LiY2RuO6 (C2/m)

LiY2RuO6 was built from LiLa2RuO6 (C2/m) by replacing La by Y.

How was it computed?
The geometry is from PBEsol (VASP, 520 eV cutoff) under symmetry constraints. Single-point runs followed with the hybrid HSE06 (VASP). Values from the machine-learned potential SevenNet-l3i5 follow a separate relaxation.

Computing times, on virtual CPUs of a shared Intel Xeon server
Method | k-points | One run
PBEsol (VASP) | 7×7×7 | not given
r2SCAN (VASP) | 7×7×7 | not given
TASK (VASP) | 7×7×7 | not given
HSE06 (VASP) | 4×4×4 | not given
SevenNet-l3i5 | n/a | under 1 s on 1 CPU
PBEsol+DMFT (w2dynamics) | 8×8×8 | 26 min on 8 CPUs
One run is the wall time to compute the 10-atom cell from scratch, at fixed geometry with those k-points, plus any analysis of its bands, orbitals and charges, which differs between methods. DMFT's k-points and times are for primitive cells, which can have fewer atoms, and one run covers its bands and all the iterations of its loop.

The spins were started parallel, and another order may lie lower.

What does the calculation predict?
Property | PBEsol | HSE06 | SevenNet-l3i5
Band gap (eV) | 0.07 | 2.21 | n/a
Formation energy (eV/atom) | −2.508 | n/a | −2.371
Spin moment per atom (μB) | 0.30 | 0.30 | n/a
Volume per atom (Å³) | 11.19 | n/a | 11.92

The PBEsol gap is so narrow that the bands may be crossed or inverted. Dynamical mean-field theory (PBEsol+DMFT in w2dynamics; U = 4.8 eV and J = 0.62 eV on Ru d; a static U of 8 eV on O p) describes the paramagnet at 600 K. Such results depend on U and J, and a gap is typically 0.6 eV off. The paramagnet is an insulator, whose states are 51% Ru d just below the gap and 72% just above. It has a gap of about 1.1 eV and unscreened d moments of up to 2.3 μB.

What is known of its stability?
At 0 K, SevenNet-l3i5 finds it unstable against strain.

Where are the atoms?
The crystal is monoclinic (C2/m). Its primitive cell in JSON:
{"lattice_angstrom": [[-2.6549, -4.7446, 0.1019], [2.6549, -4.7446, 0.1019], [0.0, 3.1215, 4.3737]], "species": ["Li", "O", "O", "O", "O", "O", "O", "Ru", "Y", "Y"], "fractional": [[0.0, 0.0, 0.0], [0.2663, 0.2663, 0.1472], [0.7337, 0.7337, 0.8528], [0.8173, 0.3197, 0.3237], [0.1827, 0.6803, 0.6763], [0.6803, 0.1827, 0.6763], [0.3197, 0.8173, 0.3237], [0.5, 0.5, 0.5], [0.2512, 0.2512, 0.7228], [0.7488, 0.7488, 0.2772]]}